Relaxed structures: TiSi2O6

In TiSi2O6, every O atom was replaced by S or Se. Each began in the structure of TiSi2O6, and the atoms and the lattice relaxed within its symmetry.

TiSi2O6 (P-31m), relaxed in LDA (Quantum ESPRESSO):
{"group": "P-31m", "cell": {"a": 4.552, "c": 4.224}, "sites": [["O", "6k", 0, 0.3502, 0.2719], ["Si", "2d", "1/3", "2/3", 0.5], ["Ti", "1a", 0, 0, 0]]}

TiSi2O6 (P-31m), relaxed in MS1 (VASP):
{"group": "P-31m", "cell": {"a": 4.597, "c": 4.291}, "sites": [["O", "6k", 0, 0.3517, 0.2741], ["Si", "2d", "1/3", "2/3", 0.5], ["Ti", "1a", 0, 0, 0]]}

TiSi2O6 (P-31m), relaxed in LAK (VASP):
{"group": "P-31m", "cell": {"a": 4.599, "c": 4.287}, "sites": [["O", "6k", 0, 0.3523, 0.2746], ["Si", "2d", "1/3", "2/3", 0.5], ["Ti", "1a", 0, 0, 0]]}

TiSi2O6 (P-31m), relaxed in HSE06 (our DFT code):
{"group": "P-31m", "cell": {"a": 4.564, "c": 4.257}, "sites": [["O", "6k", 0, 0.3506, 0.2733], ["Si", "2d", "1/3", "2/3", 0.5], ["Ti", "1a", 0, 0, 0]]}

TiSi2O6 (P-31m), relaxed in HISS (our DFT code):
{"group": "P-31m", "cell": {"a": 4.544, "c": 4.236}, "sites": [["O", "6k", 0, 0.3506, 0.2736], ["Si", "2d", "1/3", "2/3", 0.5], ["Ti", "1a", 0, 0, 0]]}

TiSi2O6 (P-31m), relaxed in vdW-DF2 (SIESTA):
{"group": "P-31m", "cell": {"a": 4.711, "c": 4.333}, "sites": [["O", "6k", 0, 0.3513, 0.2716], ["Si", "2d", "1/3", "2/3", 0.5], ["Ti", "1a", 0, 0, 0]]}

TiSi2S6 (P-31m), relaxed in PBEsol (our DFT code):
{"group": "P-31m", "cell": {"a": 5.783, "c": 5.254}, "sites": [["S", "6k", 0, 0.347, 0.2554], ["Si", "2d", "1/3", "2/3", 0.5], ["Ti", "1a", 0, 0, 0]]}

TiSi2S6 (P-31m), relaxed in LDA (Quantum ESPRESSO):
{"group": "P-31m", "cell": {"a": 5.75, "c": 5.202}, "sites": [["S", "6k", 0, 0.3465, 0.2544], ["Si", "2d", "1/3", "2/3", 0.5], ["Ti", "1a", 0, 0, 0]]}

TiSi2S6 (P-31m), relaxed in MS1 (VASP):
{"group": "P-31m", "cell": {"a": 5.818, "c": 5.343}, "sites": [["S", "6k", 0, 0.3501, 0.2607], ["Si", "2d", "1/3", "2/3", 0.5], ["Ti", "1a", 0, 0, 0]]}

TiSi2S6 (P-31m), relaxed in LAK (VASP):
{"group": "P-31m", "cell": {"a": 5.842, "c": 5.38}, "sites": [["S", "6k", 0, 0.35, 0.2614], ["Si", "2d", "1/3", "2/3", 0.5], ["Ti", "1a", 0, 0, 0]]}

TiSi2S6 (P-31m), relaxed in HSE06 (our DFT code):
{"group": "P-31m", "cell": {"a": 5.782, "c": 5.302}, "sites": [["S", "6k", 0, 0.3484, 0.2581], ["Si", "2d", "1/3", "2/3", 0.5], ["Ti", "1a", 0, 0, 0]]}

TiSi2S6 (P-31m), relaxed in HISS (our DFT code):
{"group": "P-31m", "cell": {"a": 5.756, "c": 5.284}, "sites": [["S", "6k", 0, 0.3491, 0.259], ["Si", "2d", "1/3", "2/3", 0.5], ["Ti", "1a", 0, 0, 0]]}

TiSi2S6 (P-31m), relaxed in vdW-DF2 (SIESTA):
{"group": "P-31m", "cell": {"a": 6.022, "c": 5.441}, "sites": [["S", "6k", 0, 0.3474, 0.2554], ["Si", "2d", "1/3", "2/3", 0.5], ["Ti", "1a", 0, 0, 0]]}

TiSi2Se6 (P-31m), relaxed in PBEsol (our DFT code):
{"group": "P-31m", "cell": {"a": 6.156, "c": 5.523}, "sites": [["Se", "6k", 0, 0.3455, 0.2488], ["Si", "2d", "1/3", "2/3", 0.5], ["Ti", "1a", 0, 0, 0]]}

TiSi2Se6 (P-31m), relaxed in LDA (Quantum ESPRESSO):
{"group": "P-31m", "cell": {"a": 6.121, "c": 5.465}, "sites": [["Se", "6k", 0, 0.3447, 0.2478], ["Si", "2d", "1/3", "2/3", 0.5], ["Ti", "1a", 0, 0, 0]]}

TiSi2Se6 (P-31m), relaxed in MS1 (VASP):
{"group": "P-31m", "cell": {"a": 6.187, "c": 5.621}, "sites": [["Se", "6k", 0, 0.3483, 0.2544], ["Si", "2d", "1/3", "2/3", 0.5], ["Ti", "1a", 0, 0, 0]]}

TiSi2Se6 (P-31m), relaxed in LAK (VASP):
{"group": "P-31m", "cell": {"a": 6.242, "c": 5.69}, "sites": [["Se", "6k", 0, 0.3485, 0.2558], ["Si", "2d", "1/3", "2/3", 0.5], ["Ti", "1a", 0, 0, 0]]}

TiSi2Se6 (P-31m), relaxed in HSE06 (our DFT code):
{"group": "P-31m", "cell": {"a": 6.147, "c": 5.586}, "sites": [["Se", "6k", 0, 0.3468, 0.2527], ["Si", "2d", "1/3", "2/3", 0.5], ["Ti", "1a", 0, 0, 0]]}

TiSi2Se6 (P-31m), relaxed in HISS (our DFT code):
{"group": "P-31m", "cell": {"a": 6.114, "c": 5.575}, "sites": [["Se", "6k", 0, 0.3477, 0.2537], ["Si", "2d", "1/3", "2/3", 0.5], ["Ti", "1a", 0, 0, 0]]}

TiSi2Se6 (P-31m), relaxed in vdW-DF2 (SIESTA):
{"group": "P-31m", "cell": {"a": 6.496, "c": 5.757}, "sites": [["Se", "6k", 0, 0.3435, 0.2469], ["Si", "2d", "1/3", "2/3", 0.5], ["Ti", "1a", 0, 0, 0]]}
